NbCr5N6 (C2/m)

NbCr5N6 was derived from NbMo5N6 (C2/m; itself made from MoN by substitution) by replacing Mo by Cr.

We optimised the atoms and lattice with plane-wave PBEsol in VASP, keeping the symmetry. For comparison we relaxed it with the machine-learned potential MACE-MPA-0.

Computing times, on virtual CPUs of a shared server
Method | k-points | One run
PBEsol (VASP) | 10×10×5 | 2.5 min on 4 CPUs
MACE-MPA-0 | n/a | under 1 s on 1 CPU
One run is the wall time to compute the 12-atom cell from scratch, at fixed geometry with those k-points, plus any analysis of its bands, orbitals and charges, which differs between methods.

A machine-learned potential finds that this structure, once disturbed, distorts and gains at least 7 meV per atom. The density of states is a broadened average over interpolated bands, and can be 20% or more from the value at the Fermi level itself. The properties listed below are for a state with no moment on Cr.

The crystal is monoclinic (C2/m). Its primitive cell in POSCAR format:
NbCr5N6
1.0
0 -2.7188 0
2.3994 1.3594 5.2003
-7.0356 0 0.1286
N Nb Cr
6 1 5
Direct
0.3521 0.7042 0.975
0.6479 0.2958 0.025
0.694 0.388 0.637
0.9701 0.9402 0.6837
0.0299 0.0598 0.3163
0.306 0.612 0.363
0 0 0
0.8318 0.6635 0.1731
0.3289 0.6577 0.6549
0.1682 0.3365 0.8269
0.6711 0.3423 0.3451
0.5 0 0.5

At 0 K, MACE-MPA-0 finds no imaginary vibration in a supercell of 24 atoms.

Method | Formation energy (eV/atom) | Volume per atom (Å³) | Bulk modulus (GPa) | Density of states within 0.4 eV of E_F (states/eV per atom)
PBEsol | −0.772 | 8.36 | n/a | 0.64
MACE-MPA-0 | −0.535 | 8.76 | 282 | n/a

It has no band gap in PBEsol, and the states at the Fermi level are mainly Cr d.